Relaxed structures: Rh5Ge7

One point defect at a time was put into Rh5Ge7: Ge vacancy (site 3 of 3); Rh vacancy (5-fold site); Ge-on-Rh antisite (5-fold site). The perfect cell has 36 atoms. Its lattice was held, and the atoms relaxed.

A neutral Ge vacancy (site 3 of 3) in Rh5Ge7 (I4mm), 36-atom cell, relaxed in r2SCAN:
35
Lattice="-8.004 0 0 0 -8.004 0 -4.002 -4.002 9.0998" pbc="T T T"
Rh -2.026 -4.007 0.882
Rh -4.007 -2.026 0.882
Rh -4.021 -6.016 0.998
Rh -6.016 -4.021 0.998
Ge -4.05 -8.054 2.432
Ge -8.045 -8.045 2.367
Ge -8.054 -4.05 2.432
Ge -2.333 -2.333 2.931
Ge -2.345 -5.751 2.973
Rh -4.039 -4.039 3.046
Ge -5.751 -2.345 2.973
Ge -5.753 -5.753 3.124
Rh -6.051 -8.1 3.948
Rh -8.1 -6.051 3.948
Rh -2.076 -8.071 3.951
Rh -8.071 -2.076 3.951
Ge -4.022 -4.022 5.432
Ge -4.105 -7.818 5.513
Ge -7.818 -4.105 5.513
Ge -9.682 -9.682 5.95
Ge -6.228 -9.621 6.013
Rh -8.02 -8.02 6.01
Ge -9.621 -6.228 6.013
Rh -3.903 -9.917 6.992
Rh -9.917 -3.903 6.992
Rh -3.832 -5.917 7.081
Rh -5.917 -3.832 7.081
Ge -8.031 -8.031 8.385
Ge -3.982 -7.971 8.508
Ge -7.971 -3.982 8.508
Ge -5.767 -5.767 8.758
Ge -10.284 -10.284 9.028
Rh -11.993 -11.993 9.096
Ge -5.709 -10.29 9.074
Ge -10.29 -5.709 9.074

A neutral Ge vacancy (site 3 of 3) in Rh5Ge7 (I4mm), 36-atom cell, relaxed in PBEsol:
35
Lattice="-7.9802 0 0 0 -7.9802 0 -3.9901 -3.9901 9.0514" pbc="T T T"
Rh -2.033 -3.992 0.89
Rh -3.992 -2.033 0.89
Rh -4.006 -5.983 0.993
Rh -5.983 -4.006 0.993
Ge -8.022 -8.022 2.343
Ge -4.037 -8.026 2.422
Ge -8.026 -4.037 2.422
Ge -2.317 -2.317 2.916
Ge -2.33 -5.733 2.959
Rh -4.021 -4.021 3.013
Ge -5.733 -2.33 2.959
Ge -5.733 -5.733 3.105
Rh -6.045 -8.066 3.934
Rh -2.055 -8.041 3.943
Rh -8.066 -6.045 3.934
Rh -8.041 -2.055 3.943
Ge -4.005 -4.005 5.394
Ge -4.094 -7.794 5.476
Ge -7.794 -4.094 5.476
Ge -9.658 -9.658 5.93
Ge -6.217 -9.605 5.984
Rh -7.992 -7.992 5.959
Ge -9.605 -6.217 5.984
Rh -3.902 -9.905 6.959
Rh -3.837 -5.894 7.041
Rh -9.905 -3.902 6.959
Rh -5.894 -3.837 7.041
Ge -8.011 -8.011 8.33
Ge -3.97 -7.949 8.462
Ge -7.949 -3.97 8.462
Ge -5.755 -5.755 8.719
Rh -11.959 -11.959 9.028
Ge -10.252 -10.252 8.987
Ge -5.691 -10.251 9.021
Ge -10.251 -5.691 9.021

A neutral Rh vacancy (5-fold site) in Rh5Ge7 (I4mm), 36-atom cell, relaxed in r2SCAN:
{"group": "I4mm", "cell": {"a": 8.004, "c": 18.2}, "sites": [["Ge", "2a", 0, 0, 0.1202], ["Ge", "2a", 0, 0, 0.4639], ["Ge", "2a", 0, 0, 0.798], ["Ge", "4b", 0, 0.5, 0.1356], ["Ge", "4b", 0, 0.5, 0.3016], ["Ge", "4b", 0, 0.5, 0.4685], ["Ge", "8c", 0.2064, 0.2064, 0.9952], ["Ge", "8c", 0.2138, 0.2138, 0.3291], ["Ge", "8c", 0.2144, 0.2144, 0.661], ["Rh", "2a", 0, 0, 0.3335], ["Rh", "2a", 0, 0, 0.6678], ["Rh", "8d", 0, 0.2469, 0.2183], ["Rh", "8d", 0, 0.2479, 0.8877], ["Rh", "8d", 0, 0.2503, 0.5517]]}

A neutral Rh vacancy (5-fold site) in Rh5Ge7 (I4mm), 36-atom cell, relaxed in PBEsol:
{"group": "I4mm", "cell": {"a": 7.98, "c": 18.103}, "sites": [["Ge", "2a", 0, 0, 0.1189], ["Ge", "2a", 0, 0, 0.4632], ["Ge", "2a", 0, 0, 0.7973], ["Ge", "4b", 0, 0.5, 0.1353], ["Ge", "4b", 0, 0.5, 0.3013], ["Ge", "4b", 0, 0.5, 0.4681], ["Ge", "8c", 0.2047, 0.2047, 0.9964], ["Ge", "8c", 0.2142, 0.2142, 0.3295], ["Ge", "8c", 0.2149, 0.2149, 0.661], ["Rh", "2a", 0, 0, 0.3323], ["Rh", "2a", 0, 0, 0.6667], ["Rh", "8d", 0, 0.2453, 0.2185], ["Rh", "8d", 0, 0.2465, 0.8876], ["Rh", "8d", 0, 0.2488, 0.5517]]}

A neutral Ge-on-Rh antisite (5-fold site) in Rh5Ge7 (I4mm), 36-atom cell, relaxed in r2SCAN:
{"group": "I4mm", "cell": {"a": 8.004, "c": 18.2}, "sites": [["Ge", "2a", 0, 0, 0.0046], ["Ge", "2a", 0, 0, 0.1399], ["Ge", "2a", 0, 0, 0.4644], ["Ge", "2a", 0, 0, 0.797], ["Ge", "4b", 0, 0.5, 0.136], ["Ge", "4b", 0, 0.5, 0.3031], ["Ge", "4b", 0, 0.5, 0.4701], ["Ge", "8c", 0.2138, 0.2138, 0.3271], ["Ge", "8c", 0.2141, 0.2141, 0.6622], ["Ge", "8c", 0.2323, 0.2323, 0.9848], ["Rh", "2a", 0, 0, 0.3354], ["Rh", "2a", 0, 0, 0.6675], ["Rh", "8d", 0, 0.2494, 0.8857], ["Rh", "8d", 0, 0.2495, 0.5548], ["Rh", "8d", 0, 0.2516, 0.22]]}

A neutral Ge-on-Rh antisite (5-fold site) in Rh5Ge7 (I4mm), 36-atom cell, relaxed in PBEsol:
{"group": "I4mm", "cell": {"a": 7.98, "c": 18.103}, "sites": [["Ge", "2a", 0, 0, 0.1365], ["Ge", "2a", 0, 0, 0.464], ["Ge", "2a", 0, 0, 0.7972], ["Ge", "2a", 0, 0, 0.9987], ["Ge", "4b", 0, 0.5, 0.1362], ["Ge", "4b", 0, 0.5, 0.3031], ["Ge", "4b", 0, 0.5, 0.4708], ["Ge", "8c", 0.2146, 0.2146, 0.6627], ["Ge", "8c", 0.2147, 0.2147, 0.3269], ["Ge", "8c", 0.2349, 0.2349, 0.9848], ["Rh", "2a", 0, 0, 0.3344], ["Rh", "2a", 0, 0, 0.6673], ["Rh", "8d", 0, 0.2474, 0.8871], ["Rh", "8d", 0, 0.2476, 0.5555], ["Rh", "8d", 0, 0.2493, 0.22]]}
